Ti6V6MnCu2 (Fmmm)

Ti6V6MnCu2 was built from Ti2V2Mn (I4/mmm) by replacing 66.7% of the Mn by Cu in an ordered pattern.

How was it computed?
We optimised the atoms and lattice with plane-wave r2SCAN in our DFT code, keeping the symmetry. We then ran the hybrid HSE06 (our DFT code) on the result. For comparison we relaxed it with PBEsol (our DFT code).

Computing times, on virtual CPUs of a shared AMD EPYC server
Method | k-points | One run
r2SCAN (our DFT code) | 8×8×8 | 2.3 min on 2 CPUs
r2SCAN (VASP) | 8×8×8 | not given
PBEsol (our DFT code) | 8×8×8 | 2.4 min on 1 CPU
r2SCAN+rVV10 (our DFT code) | 8×8×8 | 2.7 min on 4 CPUs
HSE06 (our DFT code) | 8×8×8 | 2.2 min on 16 CPUs
HISS (our DFT code) | 8×8×8 | 5.2 min on 16 CPUs
One run is the wall time to compute the 15-atom cell from scratch, at fixed geometry with those k-points, plus any analysis of its bands, orbitals and charges, which differs between methods.

The properties listed below are for a state with no moment on Mn. The formation energy's elemental references include antiferromagnetic fcc Mn. HSE06 tends to make a metal's bands too wide and its moments too large, so a GGA is often nearer to measurement. The density of states is a broadened average over interpolated bands, and can be 20% or more from the value at the Fermi level itself.

Where are the atoms?
{"space_group": "Fmmm (No. 69)", "abc_angstrom": [4.317, 12.915, 15.243], "angles": [90, 90, 90], "sites": [["Ti", "16m", 0, 0.3388, 0.1], ["Ti", "8i", 0, 0, 0.0985], ["V", "16m", 0, 0.1666, 0.2081], ["V", "8i", 0, 0, 0.2933], ["Cu", "8h", 0, 0.1673, 0], ["Mn", "4b", 0, 0, 0.5]]}

What is known of its stability?
At 0 K, PBEsol finds no imaginary vibration at the zone centre. Its r2SCAN energy of mixing from Ti2V2Mn and Ti2V2Cu in the I4/mmm structure is +4 meV/atom.

What does the calculation predict?
Method | Formation energy (eV/atom) | Volume per atom (Å³) | Bulk modulus (GPa) | Density of states within 0.4 eV of E_F (states/eV per atom)
r2SCAN | −0.034 | 14.16 | n/a | 1.15
HSE06 | n/a | n/a | n/a | 0.86
PBEsol | −0.069 | 13.80 | 161 | 1.19

It has no band gap in r2SCAN, and the states at the Fermi level are mainly V d and Ti d. It has none in HSE06 or HISS either.